Relaxed structures: ScCuSe2

The outermost plane of Se on both faces of a (110) film of ScCuSe2 was replaced by S or Te. The film has 24 atoms in its cell. They relaxed, at the in-plane lattice that an earlier step gave it.

A (110) film of ScCuSe2, about 11 Å thick (on the ordered crystal's own axes), relaxed in PBEsol:
24
Lattice="6.5962 0 0 -3.2199 6.5334 0 0 0 23.1427" pbc="T T F"
Se 2.078 5.274 6.366
Se 4.5 2.677 7.172
Sc -0.023 4.219 7.295
Cu 4.536 0.338 7.894
Cu 2.628 1.882 8.268
Se -1.164 6.167 8.453
Sc 3.199 4.623 8.657
Se 0.999 3.12 9.364
Se 5.52 0.208 10.121
Sc 0.093 5.368 10.749
Se 4.477 3.812 11.005
Cu 2.237 3.039 11.421
Cu 4.36 1.52 11.721
Se 2.119 0.746 12.138
Sc 3.283 5.723 12.394
Se 1.077 4.351 13.022
Se 5.597 1.438 13.779
Sc 0.177 6.469 14.486
Se -2.056 4.925 14.69
Cu 3.968 2.676 14.874
Cu 2.06 4.221 15.249
Sc 0.023 0.34 15.848
Se 2.096 1.881 15.97
Se 1.298 5.818 16.776

A (110) film of ScCuSe2, about 11 Å thick (on the ordered crystal's own axes), with S for the outermost Se, relaxed in PBEsol:
24
Lattice="6.5962 0 0 -3.2199 6.5334 0 0 0 23.4103" pbc="T T F"
S 2.029 5.258 6.661
Se 4.497 2.691 7.284
Sc 0 4.232 7.439
Cu 4.554 0.347 7.992
Cu 2.648 1.878 8.415
Se -1.165 6.167 8.589
Sc 3.187 4.629 8.769
Se 1.002 3.111 9.502
Se 5.512 0.207 10.251
Sc 0.089 5.365 10.894
Se 4.475 3.814 11.128
Cu 2.239 3.035 11.562
Cu 4.357 1.524 11.848
Se 2.121 0.744 12.282
Sc 3.287 5.727 12.516
Se 1.085 4.351 13.159
Se 5.594 1.447 13.908
Sc 0.189 6.463 14.641
Se -2.055 4.925 14.822
Cu 3.948 2.68 14.996
Cu 2.042 4.211 15.418
Sc 0 0.327 15.971
Se 2.099 1.868 16.126
S 1.347 5.833 16.749

A (110) film of ScCuSe2, about 11 Å thick (on the ordered crystal's own axes), with Te for the outermost Se, relaxed in PBEsol:
24
Lattice="6.5962 0 0 -3.2199 6.5334 0 0 0 23.4103" pbc="T T F"
Te 2.145 5.336 6.242
Se 4.505 2.664 7.339
Sc -0.055 4.209 7.41
Cu 4.526 0.323 8.05
Cu 2.606 1.886 8.385
Se -1.162 6.169 8.591
Sc 3.217 4.617 8.82
Se 0.998 3.136 9.486
Se 5.526 0.21 10.258
Sc 0.097 5.37 10.871
Se 4.48 3.808 11.152
Cu 2.233 3.043 11.543
Cu 4.364 1.515 11.867
Se 2.116 0.75 12.258
Sc 3.279 5.721 12.54
Se 1.07 4.349 13.152
Se 5.598 1.422 13.925
Sc 0.159 6.475 14.591
Se -2.058 4.922 14.82
Cu 3.99 2.672 15.025
Cu 2.07 4.235 15.36
Sc 0.055 0.349 16
Se 2.091 1.894 16.071
Te 1.231 5.755 17.168
